Relaxed structures: Li4PtPdGa2

One point defect at a time was put into Li4PtPdGa2: Ga vacancy (8-fold site); Ga-on-Pt antisite. The perfect cell has 32 atoms. Its lattice was held, and the atoms relaxed.

A neutral Ga vacancy (8-fold site) in Li4PtPdGa2 (R3m), 32-atom cell, relaxed in PBE (Quantum ESPRESSO):
{"group": "R3m", "cell": {"a": 8.589, "c": 21.049}, "sites": [["Ga", "3a", 0, 0, 0.6245], ["Ga", "9b", 0.0069, 0.5035, 0.1246], ["Ga", "9b", 0.1721, 0.3443, 0.9585], ["Li", "3a", 0, 0, 0.2155], ["Li", "3a", 0, 0, 0.374], ["Li", "3a", 0, 0, 0.7523], ["Li", "3a", 0, 0, 0.8763], ["Li", "9b", 0.0056, 0.5028, 0.3738], ["Li", "9b", 0.0514, 0.5257, 0.7584], ["Li", "9b", 0.1681, 0.3363, 0.5828], ["Li", "9b", 0.1701, 0.3402, 0.2112], ["Pd", "3a", 0, 0, 0.995], ["Pd", "9b", 0.1674, 0.3348, 0.3344], ["Pt", "3a", 0, 0, 0.4999], ["Pt", "9b", 0.0166, 0.5083, 0.5018]]}

A neutral Ga-on-Pt antisite in Li4PtPdGa2 (R3m), 32-atom cell, relaxed in PBE (Quantum ESPRESSO):
{"group": "R3m", "cell": {"a": 8.589, "c": 21.049}, "sites": [["Ga", "3a", 0, 0, 0.0005], ["Ga", "3a", 0, 0, 0.1274], ["Ga", "3a", 0, 0, 0.6264], ["Ga", "9b", 0.1669, 0.3338, 0.4572], ["Ga", "9b", 0.17, 0.3399, 0.9581], ["Li", "3a", 0, 0, 0.2513], ["Li", "3a", 0, 0, 0.3748], ["Li", "3a", 0, 0, 0.7494], ["Li", "3a", 0, 0, 0.8751], ["Li", "9b", 0.0012, 0.5006, 0.3754], ["Li", "9b", 0.0029, 0.5015, 0.2503], ["Li", "9b", 0.0035, 0.5018, 0.8746], ["Li", "9b", 0.1676, 0.3353, 0.0827], ["Pd", "3a", 0, 0, 0.5005], ["Pd", "9b", 0.0016, 0.5008, 0.4999], ["Pt", "9b", 0.1669, 0.3337, 0.3332]]}
